Relaxed structures: PbS

Films of PbS with (001) faces were cut to different thicknesses. Each has the bulk's composition, and bare surfaces. The in-plane lattice was held at the bulk's, and all atoms relaxed.

The (001) surface of PbS (Fm-3m), 5.9 Å film, relaxed in r2SCAN:
4
Lattice="4.2245 0 0 0 4.2245 0 0 0 15.9514" pbc="T T F"
Pb 1.584 1.584 6.548
S 3.696 3.696 6.746
S 1.584 1.584 9.206
Pb 3.696 3.696 9.403

The (001) surface of PbS (Fm-3m), 8.9 Å film, relaxed in r2SCAN:
6
Lattice="4.2245 0 0 0 4.2245 0 0 0 18.9027" pbc="T T F"
Pb 1.584 1.584 6.582
S 3.696 3.696 6.564
S 1.584 1.584 9.451
Pb 3.696 3.696 9.451
Pb 1.584 1.584 12.321
S 3.696 3.696 12.339

The (001) surface of PbS (Fm-3m), 11.8 Å film, relaxed in r2SCAN:
8
Lattice="4.2245 0 0 0 4.2245 0 0 0 21.8541" pbc="T T F"
Pb 1.584 1.584 6.44
S 3.696 3.696 6.574
S 1.584 1.584 9.141
Pb 3.696 3.696 9.284
Pb 1.584 1.584 12.57
S 3.696 3.696 12.713
S 1.584 1.584 15.28
Pb 3.696 3.696 15.414

The (001) surface of PbS (Fm-3m), 14.8 Å film, relaxed in r2SCAN:
10
Lattice="4.2245 0 0 0 4.2245 0 0 0 24.8054" pbc="T T F"
Pb 1.584 1.584 6.526
S 3.696 3.696 6.548
S 1.584 1.584 9.321
Pb 3.696 3.696 9.347
Pb 1.584 1.584 12.403
S 3.696 3.696 12.403
S 1.584 1.584 15.485
Pb 3.696 3.696 15.458
Pb 1.584 1.584 18.279
S 3.696 3.696 18.257
